Relaxed structures: VRhAs

Films of VRhAs with (100) faces were cut to different thicknesses. Each has the bulk's composition, and bare surfaces. The in-plane lattice was held at the bulk's, and all atoms relaxed.

VRhAs (Pnma), spin-polarized, relaxed in PBEsol:
{"group": "Pnma", "cell": {"a": 6.042, "b": 3.856, "c": 7.211}, "sites": [["As", "4c", 0.2402, 0.25, 0.1178], ["Rh", "4c", 0.1445, 0.25, 0.4365], ["V", "4c", 0.0314, 0.25, 0.8188]]}

VRhAs (Pnma), spin-polarized, relaxed in r2SCAN (doubtful):
{"group": "Pnma", "cell": {"a": 6.117, "b": 3.899, "c": 7.301}, "sites": [["As", "4c", 0.2459, 0.25, 0.1194], ["Rh", "4c", 0.1503, 0.25, 0.4382], ["V", "4c", 0.0321, 0.25, 0.8174]]}

The (100) surface of VRhAs (Pnma), 6.0 Å film, spin-polarized, relaxed in PBEsol:
12
Lattice="3.8562 0 0 0 7.2108 0 0 0 18.6624" pbc="T T F"
As 2.892 4.33 6.981
V 0.964 5.715 7.213
As 0.964 0.854 7.668
Rh 0.964 3.176 7.834
Rh 2.892 6.686 8.462
V 2.892 2.177 9.146
V 0.964 5.034 9.516
Rh 0.964 0.524 10.2
Rh 2.892 4.035 10.828
As 2.892 6.356 10.995
V 2.892 1.496 11.449
As 0.964 2.881 11.681

The (100) surface of VRhAs (Pnma), 6.0 Å film, spin-polarized, relaxed in r2SCAN (doubtful):
12
Lattice="3.8977 0 0 0 7.301 0 0 0 18.6624" pbc="T T F"
V 0.974 6.096 6.804
As 2.923 4.664 6.998
Rh 0.974 3.412 7.706
As 0.974 1.035 7.85
Rh 2.923 6.857 8.397
V 2.923 2.257 9.326
V 0.974 5.044 9.336
Rh 0.974 0.444 10.265
As 2.923 6.266 10.813
Rh 2.923 3.889 10.956
As 0.974 2.637 11.665
V 2.923 1.205 11.858

The (100) surface of VRhAs (Pnma), 9.1 Å film, spin-polarized, relaxed in PBEsol:
18
Lattice="3.8562 0 0 0 7.2108 0 0 0 21.683" pbc="T T F"
V 0.964 5.767 7.238
Rh 0.964 3.156 7.354
As 0.964 0.898 7.626
As 2.892 4.392 7.812
Rh 2.892 6.823 8.498
V 2.892 2.248 9.13
V 0.964 4.966 9.482
Rh 0.964 0.49 10.224
As 0.964 2.792 10.761
As 2.892 6.397 10.922
Rh 2.892 4.096 11.459
V 2.892 1.36 12.201
V 0.964 5.854 12.553
Rh 0.964 3.217 13.185
As 0.964 0.787 13.871
As 2.892 4.503 14.057
Rh 2.892 6.762 14.329
V 2.892 2.162 14.445

The (100) surface of VRhAs (Pnma), 12.1 Å film, spin-polarized, relaxed in PBEsol (doubtful):
24
Lattice="3.8562 0 0 0 7.2108 0 0 0 24.7036" pbc="T T F"
V 0.964 5.731 7.23
Rh 0.964 3.118 7.342
As 0.964 0.859 7.613
As 2.892 4.35 7.803
Rh 2.892 6.782 8.493
V 2.892 2.203 9.139
V 0.964 4.907 9.481
Rh 0.964 0.45 10.22
As 0.964 2.747 10.79
As 2.892 6.355 10.912
Rh 2.892 4.054 11.471
V 2.892 1.303 12.155
V 0.964 5.908 12.549
Rh 0.964 3.157 13.233
As 0.964 0.856 13.791
As 2.892 4.464 13.913
Rh 2.892 6.761 14.484
V 2.892 2.304 15.223
V 0.964 5.008 15.564
Rh 0.964 0.429 16.21
As 0.964 2.861 16.901
As 2.892 6.352 17.091
Rh 2.892 4.092 17.362
V 2.892 1.479 17.473
